Relaxed structures: TiNb2Ru4Al

Biaxial strain was applied to TiNb2Ru4Al in the (0001) plane. Positive strain is tensile. Indices refer to the conventional cell of the ordered crystal (R-3m). On the cubic axes of the simpler crystal in which Al and Ti aren't told apart, (0001) is of the type {111}. The atoms and the rest of the lattice relaxed, so that the only stress is the imposed one.

TiNb2Ru4Al (R-3m), relaxed in r2SCAN+D3(BJ)-ATM:
{"group": "R-3m", "cell": {"a": 4.358, "c": 21.475}, "sites": [["Al", "3a", 0, 0, 0], ["Nb", "6c", 0, 0, 0.2516], ["Ru", "6c", 0, 0, 0.125], ["Ru", "6c", 0, 0, 0.3752], ["Ti", "3b", 0, 0, 0.5]]}

TiNb2Ru4Al (R-3m), -2% biaxial strain in the (0001) plane, relaxed in r2SCAN:
{"group": "R-3m", "cell": {"a": 4.28, "c": 21.928}, "sites": [["Al", "3a", 0, 0, 0], ["Nb", "6c", 0, 0, 0.2516], ["Ru", "6c", 0, 0, 0.1249], ["Ru", "6c", 0, 0, 0.3749], ["Ti", "3b", 0, 0, 0.5]]}

TiNb2Ru4Al (R-3m), -2% biaxial strain in the (0001) plane, relaxed in PBEsol:
{"group": "R-3m", "cell": {"a": 4.258, "c": 21.813}, "sites": [["Al", "3a", 0, 0, 0], ["Nb", "6c", 0, 0, 0.2515], ["Ru", "6c", 0, 0, 0.1251], ["Ru", "6c", 0, 0, 0.375], ["Ti", "3b", 0, 0, 0.5]]}

TiNb2Ru4Al (R-3m), -2% biaxial strain in the (0001) plane, relaxed in r2SCAN+D3(BJ)-ATM:
{"group": "R-3m", "cell": {"a": 4.271, "c": 21.877}, "sites": [["Al", "3a", 0, 0, 0], ["Nb", "6c", 0, 0, 0.2516], ["Ru", "6c", 0, 0, 0.1249], ["Ru", "6c", 0, 0, 0.3748], ["Ti", "3b", 0, 0, 0.5]]}

TiNb2Ru4Al (R-3m), -2% biaxial strain in the (0001) plane, relaxed in HSE06:
{"group": "R-3m", "cell": {"a": 4.261, "c": 21.791}, "sites": [["Al", "3a", 0, 0, 0], ["Nb", "6c", 0, 0, 0.2516], ["Ru", "6c", 0, 0, 0.1249], ["Ru", "6c", 0, 0, 0.3749], ["Ti", "3b", 0, 0, 0.5]]}

TiNb2Ru4Al (R-3m), -1% biaxial strain in the (0001) plane, relaxed in r2SCAN:
{"group": "R-3m", "cell": {"a": 4.324, "c": 21.721}, "sites": [["Al", "3a", 0, 0, 0], ["Nb", "6c", 0, 0, 0.2516], ["Ru", "6c", 0, 0, 0.125], ["Ru", "6c", 0, 0, 0.3751], ["Ti", "3b", 0, 0, 0.5]]}

TiNb2Ru4Al (R-3m), -1% biaxial strain in the (0001) plane, relaxed in PBEsol:
{"group": "R-3m", "cell": {"a": 4.301, "c": 21.601}, "sites": [["Al", "3a", 0, 0, 0], ["Nb", "6c", 0, 0, 0.2515], ["Ru", "6c", 0, 0, 0.1251], ["Ru", "6c", 0, 0, 0.3752], ["Ti", "3b", 0, 0, 0.5]]}

TiNb2Ru4Al (R-3m), -1% biaxial strain in the (0001) plane, relaxed in r2SCAN+D3(BJ)-ATM:
{"group": "R-3m", "cell": {"a": 4.314, "c": 21.67}, "sites": [["Al", "3a", 0, 0, 0], ["Nb", "6c", 0, 0, 0.2516], ["Ru", "6c", 0, 0, 0.1249], ["Ru", "6c", 0, 0, 0.375], ["Ti", "3b", 0, 0, 0.5]]}

TiNb2Ru4Al (R-3m), -1% biaxial strain in the (0001) plane, relaxed in HSE06:
{"group": "R-3m", "cell": {"a": 4.305, "c": 21.597}, "sites": [["Al", "3a", 0, 0, 0], ["Nb", "6c", 0, 0, 0.2515], ["Ru", "6c", 0, 0, 0.125], ["Ru", "6c", 0, 0, 0.3751], ["Ti", "3b", 0, 0, 0.5]]}

TiNb2Ru4Al (R-3m), +1% biaxial strain in the (0001) plane, relaxed in r2SCAN:
{"group": "R-3m", "cell": {"a": 4.411, "c": 21.341}, "sites": [["Al", "3a", 0, 0, 0], ["Nb", "6c", 0, 0, 0.2516], ["Ru", "6c", 0, 0, 0.1251], ["Ru", "6c", 0, 0, 0.3754], ["Ti", "3b", 0, 0, 0.5]]}

TiNb2Ru4Al (R-3m), +1% biaxial strain in the (0001) plane, relaxed in PBEsol:
{"group": "R-3m", "cell": {"a": 4.388, "c": 21.212}, "sites": [["Al", "3a", 0, 0, 0], ["Nb", "6c", 0, 0, 0.2515], ["Ru", "6c", 0, 0, 0.1252], ["Ru", "6c", 0, 0, 0.3756], ["Ti", "3b", 0, 0, 0.5]]}

TiNb2Ru4Al (R-3m), +1% biaxial strain in the (0001) plane, relaxed in r2SCAN+D3(BJ)-ATM:
{"group": "R-3m", "cell": {"a": 4.401, "c": 21.291}, "sites": [["Al", "3a", 0, 0, 0], ["Nb", "6c", 0, 0, 0.2516], ["Ru", "6c", 0, 0, 0.1251], ["Ru", "6c", 0, 0, 0.3754], ["Ti", "3b", 0, 0, 0.5]]}

TiNb2Ru4Al (R-3m), +1% biaxial strain in the (0001) plane, relaxed in HSE06:
{"group": "R-3m", "cell": {"a": 4.392, "c": 21.241}, "sites": [["Al", "3a", 0, 0, 0], ["Nb", "6c", 0, 0, 0.2516], ["Ru", "6c", 0, 0, 0.1251], ["Ru", "6c", 0, 0, 0.3754], ["Ti", "3b", 0, 0, 0.5]]}

TiNb2Ru4Al (R-3m), +2% biaxial strain in the (0001) plane, relaxed in r2SCAN:
{"group": "R-3m", "cell": {"a": 4.455, "c": 21.167}, "sites": [["Al", "3a", 0, 0, 0], ["Nb", "6c", 0, 0, 0.2517], ["Ru", "6c", 0, 0, 0.1252], ["Ru", "6c", 0, 0, 0.3756], ["Ti", "3b", 0, 0, 0.5]]}

TiNb2Ru4Al (R-3m), +2% biaxial strain in the (0001) plane, relaxed in PBEsol:
{"group": "R-3m", "cell": {"a": 4.431, "c": 21.035}, "sites": [["Al", "3a", 0, 0, 0], ["Nb", "6c", 0, 0, 0.2516], ["Ru", "6c", 0, 0, 0.1253], ["Ru", "6c", 0, 0, 0.3758], ["Ti", "3b", 0, 0, 0.5]]}

TiNb2Ru4Al (R-3m), +2% biaxial strain in the (0001) plane, relaxed in r2SCAN+D3(BJ)-ATM:
{"group": "R-3m", "cell": {"a": 4.445, "c": 21.119}, "sites": [["Al", "3a", 0, 0, 0], ["Nb", "6c", 0, 0, 0.2516], ["Ru", "6c", 0, 0, 0.1252], ["Ru", "6c", 0, 0, 0.3755], ["Ti", "3b", 0, 0, 0.5]]}

TiNb2Ru4Al (R-3m), +2% biaxial strain in the (0001) plane, relaxed in HSE06:
{"group": "R-3m", "cell": {"a": 4.435, "c": 21.083}, "sites": [["Al", "3a", 0, 0, 0], ["Nb", "6c", 0, 0, 0.2516], ["Ru", "6c", 0, 0, 0.1252], ["Ru", "6c", 0, 0, 0.3756], ["Ti", "3b", 0, 0, 0.5]]}

TiNb2Ru4Al (R-3m), +2% biaxial strain in the (0001) plane, other dimensions held, relaxed in r2SCAN:
{"group": "R-3m", "cell": {"a": 4.455, "c": 21.526}, "sites": [["Al", "3a", 0, 0, 0], ["Nb", "6c", 0, 0, 0.2517], ["Ru", "6c", 0, 0, 0.1252], ["Ru", "6c", 0, 0, 0.3755], ["Ti", "3b", 0, 0, 0.5]]}

TiNb2Ru4Al (R-3m), +2% biaxial strain in the (0001) plane, other dimensions held, relaxed in PBEsol:
{"group": "R-3m", "cell": {"a": 4.431, "c": 21.401}, "sites": [["Al", "3a", 0, 0, 0], ["Nb", "6c", 0, 0, 0.2516], ["Ru", "6c", 0, 0, 0.1254], ["Ru", "6c", 0, 0, 0.3757], ["Ti", "3b", 0, 0, 0.5]]}

TiNb2Ru4Al (R-3m), +2% biaxial strain in the (0001) plane, other dimensions held, relaxed in r2SCAN+D3(BJ)-ATM:
{"group": "R-3m", "cell": {"a": 4.445, "c": 21.475}, "sites": [["Al", "3a", 0, 0, 0], ["Nb", "6c", 0, 0, 0.2516], ["Ru", "6c", 0, 0, 0.1252], ["Ru", "6c", 0, 0, 0.3754], ["Ti", "3b", 0, 0, 0.5]]}

TiNb2Ru4Al (R-3m), +2% biaxial strain in the (0001) plane, other dimensions held, relaxed in HSE06:
{"group": "R-3m", "cell": {"a": 4.435, "c": 21.413}, "sites": [["Al", "3a", 0, 0, 0], ["Nb", "6c", 0, 0, 0.2515], ["Ru", "6c", 0, 0, 0.1252], ["Ru", "6c", 0, 0, 0.3755], ["Ti", "3b", 0, 0, 0.5]]}
